Relaxed structures: CaGa4O7

In CaGa4O7, one Ga atom in 8 (site 2 of 2) was replaced by C or Re. All runs used one cell of 24 atoms, in which the atoms and the lattice relaxed.

C substituting for Ga (site 2 of 2) in CaGa4O7 (C2/c), 1 in 8, spin-polarized, relaxed in HSE06:
24
Lattice="1.7257 -0.1673 -5.3585 -6.8723 -4.3016 0.0949 -7.0813 4.6043 0.3155" pbc="T T T"
O -2.546 0.186 -4.944
O -4.134 -2.499 -4.366
Ga -0.895 0.69 -4.282
Ga -3.997 -0.609 -4.118
Ga -7.277 -0.402 -3.89
O -11.348 -0.071 -3.898
O -5.532 0.218 -3.554
Ca -6.175 2.58 -3.562
C -11.337 1.023 -3.319
O -7.522 -2.068 -3.248
O -8.055 0.974 -2.992
O -0.457 -0.425 -2.856
O -3.438 -0.56 -2.271
O -11.487 1.136 -2.033
O -4.781 2.259 -1.787
Ga -1.742 -0.813 -1.584
Ga -4.784 0.465 -1.455
Ca -6.603 -2.747 -1.261
Ga -7.988 0.688 -1.205
Ga -11.144 -0.522 -0.814
O -6.407 -0.313 -0.823
O -9.282 -0.397 -0.386
O -8.289 2.289 -0.391
O -1.515 0.542 -0.338

C substituting for Ga (site 2 of 2) in CaGa4O7 (C2/c), 1 in 8, spin-polarized, relaxed in PBEsol:
24
Lattice="1.713 -0.1527 -5.3471 -6.8444 -4.2973 0.0989 -7.0337 4.5691 0.3021" pbc="T T T"
O -2.525 0.178 -4.958
O -4.089 -2.52 -4.396
Ga -0.894 0.711 -4.271
Ga -3.981 -0.623 -4.133
Ga -7.262 -0.383 -3.896
O -11.201 -0.146 -3.883
Ca -6.139 2.589 -3.565
O -5.506 0.227 -3.53
C -11.244 0.978 -3.333
O -7.53 -2.04 -3.218
O -8.029 1.013 -3.003
O -0.426 -0.392 -2.83
O -3.412 -0.569 -2.283
O -11.447 1.128 -2.048
O -4.821 2.258 -1.762
Ga -1.724 -0.81 -1.572
Ga -4.775 0.451 -1.478
Ca -6.573 -2.74 -1.28
Ga -7.955 0.664 -1.22
Ga -11.121 -0.519 -0.798
O -6.386 -0.358 -0.815
O -9.239 -0.448 -0.402
O -8.251 2.253 -0.374
O -1.454 0.529 -0.305

C substituting for Ga (site 2 of 2) in CaGa4O7 (C2/c), 1 in 8, spin-polarized, relaxed in r2SCAN:
24
Lattice="1.7181 -0.1723 -5.3586 -6.8214 -4.2965 0.0974 -7.0196 4.5843 0.3304" pbc="T T T"
O -2.514 0.176 -4.947
O -4.08 -2.504 -4.367
Ga -0.876 0.693 -4.272
Ga -3.966 -0.616 -4.12
Ga -7.238 -0.398 -3.895
O -11.205 -0.107 -3.851
Ca -6.118 2.578 -3.567
O -5.495 0.218 -3.544
C -11.212 1.002 -3.288
O -7.476 -2.059 -3.233
O -8.024 0.979 -3
O -0.425 -0.413 -2.838
O -3.404 -0.564 -2.273
O -11.376 1.135 -1.999
O -4.75 2.247 -1.78
Ga -1.716 -0.817 -1.578
Ga -4.752 0.454 -1.458
Ca -6.531 -2.748 -1.258
Ga -7.944 0.662 -1.217
Ga -11.087 -0.532 -0.79
O -6.367 -0.335 -0.818
O -9.221 -0.431 -0.388
O -8.225 2.253 -0.381
O -1.469 0.515 -0.307

C substituting for Ga (site 2 of 2) in CaGa4O7 (C2/c), 1 in 8, spin-polarized, relaxed in r2SCAN+D3(BJ):
24
Lattice="1.6925 -0.1675 -5.3568 -6.7601 -4.2939 0.088 -6.9438 4.5617 0.3174" pbc="T T T"
O -2.496 0.173 -4.952
O -4.027 -2.514 -4.389
Ga -0.866 0.697 -4.272
Ga -3.934 -0.631 -4.123
Ga -7.201 -0.398 -3.906
O -11.075 -0.137 -3.856
O -5.458 0.209 -3.558
Ca -6.05 2.556 -3.583
C -11.082 0.979 -3.31
O -7.431 -2.056 -3.236
O -7.983 0.978 -3.01
O -0.404 -0.407 -2.841
O -3.372 -0.577 -2.28
O -11.245 1.13 -2.025
O -4.706 2.232 -1.789
Ga -1.688 -0.813 -1.579
Ga -4.707 0.445 -1.46
Ca -6.459 -2.735 -1.278
Ga -7.885 0.647 -1.23
Ga -11.014 -0.537 -0.81
O -6.315 -0.352 -0.832
O -9.157 -0.444 -0.395
O -8.141 2.236 -0.389
O -1.441 0.523 -0.314

Re substituting for Ga (site 2 of 2) in CaGa4O7 (C2/c), 1 in 8, spin-polarized, relaxed in HSE06:
24
Lattice="1.4801 -0.034 -5.5466 -6.4741 -4.2992 0.0049 -6.7552 4.7032 -0.0118" pbc="T T T"
O -10.348 0.001 -5.235
O -2.685 0.631 -5.195
O -4.226 -2.074 -4.773
Ga -0.899 0.718 -4.566
Ga -3.982 -0.327 -4.268
Ca -5.565 2.954 -4.251
O -5.563 0.594 -4.122
Ga -7.107 -0.428 -4.027
Re -10.171 1.254 -3.748
O -7.011 -2.149 -3.506
O -0.612 -0.623 -3.314
O -8.477 0.324 -3.03
O -3.437 -0.333 -2.454
O -4.65 2.501 -2.052
O -10.726 1.26 -1.957
Ga -1.7 -0.82 -1.834
Ga -4.611 0.772 -1.494
Ca -6.168 -2.55 -1.405
O -6.203 -0.139 -1.364
Ga -7.836 0.704 -1.304
Ga -10.666 -0.372 -1.03
O -7.95 2.441 -0.837
O -1.43 0.51 -0.565
O -8.966 -0.407 -0.31

Re substituting for Ga (site 2 of 2) in CaGa4O7 (C2/c), 1 in 8, spin-polarized, relaxed in PBEsol:
24
Lattice="1.506 -0.0348 -5.5176 -6.46 -4.2673 0.038 -6.7631 4.7025 0.0184" pbc="T T T"
O -10.33 0.076 -5.164
O -2.664 0.682 -5.171
O -4.223 -2.067 -4.723
Ga -0.876 0.722 -4.537
Ga -3.97 -0.291 -4.273
Ca -5.554 3.004 -4.208
O -5.549 0.641 -4.045
Ga -7.081 -0.407 -3.948
Re -10.151 1.307 -3.656
O -6.979 -2.125 -3.414
O -0.567 -0.61 -3.269
O -8.473 0.361 -2.979
O -3.435 -0.325 -2.449
O -4.677 2.525 -2.057
O -10.655 1.326 -1.858
Ga -1.712 -0.855 -1.833
Ga -4.62 0.786 -1.51
Ca -6.142 -2.599 -1.368
O -6.193 -0.168 -1.29
Ga -7.821 0.703 -1.236
Ga -10.651 -0.35 -0.966
O -7.926 2.44 -0.765
O -1.414 0.478 -0.548
O -8.942 -0.452 -0.267

Re substituting for Ga (site 2 of 2) in CaGa4O7 (C2/c), 1 in 8, spin-polarized, relaxed in r2SCAN:
24
Lattice="1.4916 -0.0388 -5.5314 -6.4583 -4.2731 0.0187 -6.7581 4.7039 0.0056" pbc="T T T"
O -10.321 0.044 -5.206
O -2.672 0.658 -5.179
O -4.254 -2.051 -4.743
Ga -0.89 0.719 -4.541
Ga -3.977 -0.298 -4.266
Ca -5.563 2.982 -4.235
O -5.554 0.625 -4.081
Ga -7.087 -0.413 -3.995
Re -10.158 1.298 -3.713
O -6.993 -2.128 -3.459
O -0.588 -0.609 -3.276
O -8.466 0.334 -3.01
O -3.431 -0.327 -2.448
O -4.656 2.514 -2.054
O -10.679 1.297 -1.909
Ga -1.707 -0.837 -1.825
Ga -4.608 0.783 -1.499
Ca -6.146 -2.572 -1.389
O -6.188 -0.146 -1.328
Ga -7.819 0.7 -1.284
Ga -10.641 -0.353 -1.002
O -7.94 2.433 -0.808
O -1.42 0.48 -0.539
O -8.94 -0.429 -0.295

Re substituting for Ga (site 2 of 2) in CaGa4O7 (C2/c), 1 in 8, spin-polarized, relaxed in r2SCAN+D3(BJ):
24
Lattice="1.4881 -0.0427 -5.5152 -6.4326 -4.2521 0.0183 -6.7404 4.6947 0.0094" pbc="T T T"
O -10.288 0.056 -5.189
O -2.661 0.672 -5.167
O -4.249 -2.04 -4.726
Ga -0.884 0.717 -4.528
Ga -3.964 -0.288 -4.263
Ca -5.547 2.98 -4.223
O -5.538 0.633 -4.063
Ga -7.065 -0.409 -3.978
Re -10.125 1.309 -3.696
O -6.968 -2.118 -3.438
O -0.582 -0.614 -3.268
O -8.441 0.338 -2.998
O -3.419 -0.325 -2.446
O -4.645 2.515 -2.057
O -10.631 1.316 -1.888
Ga -1.703 -0.839 -1.821
Ga -4.591 0.787 -1.502
Ca -6.115 -2.565 -1.383
O -6.164 -0.146 -1.315
Ga -7.793 0.698 -1.275
Ga -10.605 -0.341 -0.997
O -7.917 2.427 -0.798
O -1.413 0.476 -0.538
O -8.908 -0.439 -0.292
